Crystal record: Ti6CN5 (P-6m2)

Ti6CN5 was modelled from Nb6CN5 (P-6m2; itself made from NbN by substitution) by replacing Nb by Ti.

Method
The DFT code relaxed the cell in r2SCAN, with the DFT code's soft PAW datasets, plane waves to 500 eV, Gaussian smearing of 0.1 eV. A copy was also relaxed with the hybrid HSE06 and PBEsol.

Computing times, on virtual CPUs of a shared AMD EPYC server
Method | k-points | One run
r2SCAN | 13×13×2 | 1.8 min on 1 CPU
PBEsol | 13×13×2 | 70 s on 1 CPU
HSE06 | 12×12×2 | 97 s on 8 CPUs
PBEsol+DMFT (w2dynamics) | 16×16×2 | not given
One run is the wall time to compute the 12-atom cell from scratch, at fixed geometry with those k-points, plus any analysis of its bands, orbitals and charges, which differs between methods. DMFT's k-points and times are for primitive cells, which can have fewer atoms, and one run covers its bands and all the iterations of its loop.

r2SCAN tends to overstate a metal's moments. The formation energy's elemental references include diamond-cubic C. HSE06 tends to make a metal's bands too wide and its moments too large, so a GGA is often nearer to measurement. The density of states is a broadened average over interpolated bands, and can be 20% or more from the value at the Fermi level itself. The spins were started parallel, and another order may lie lower.

Structure
The crystal is hexagonal (P-6m2). Its primitive cell in extended XYZ format, in Å:
12
Lattice="2.9103 0 0 -1.4552 2.5204 0 0 0 16.2345" pbc="T T T"
C 0 0 0
N 0 0 13.513
N 0 0 2.722
N 0 0 5.41
N 0 0 8.117
N 0 0 10.825
Ti 0 1.68 14.895
Ti 0 1.68 1.339
Ti 0 1.68 4.045
Ti 0 1.68 6.76
Ti 0 1.68 9.475
Ti 0 1.68 12.19

Stability
At 0 K, PBEsol finds no imaginary vibration at the zone centre.

Properties
Property | r2SCAN | HSE06 | PBEsol
Formation energy (eV/atom) | −1.382 | −1.302 | −1.340
Spin moment per atom (μB) | 0.27 | 0.29 | 0.12
Volume per atom (Å³) | 9.92 | 9.79 | 9.69
Bulk modulus (GPa) | n/a | n/a | 266
Density of states within 0.4 eV of E_F (states/eV per atom) | 0.46 | 0.22 | 0.71

It has no band gap in r2SCAN, and the states at the Fermi level are mainly Ti d. It has none in HSE06 either. With 18×18×3 k-points in place of 13×13×2, r2SCAN gives a spin moment per atom of 0.21 μB and a density of states within 0.4 eV of E_F of 0.41 states/eV per atom. Dynamical mean-field theory (PBEsol+DMFT in w2dynamics; U = 4.6 eV and J = 0.57 eV on Ti d; a static U of 6 eV on N p) describes the paramagnet at 600 K. Such results depend on U and J, and some true Mott insulators stay metals. The paramagnet is a Fermi liquid. It has a mass enhancement of 1.3 and no large unscreened d moment.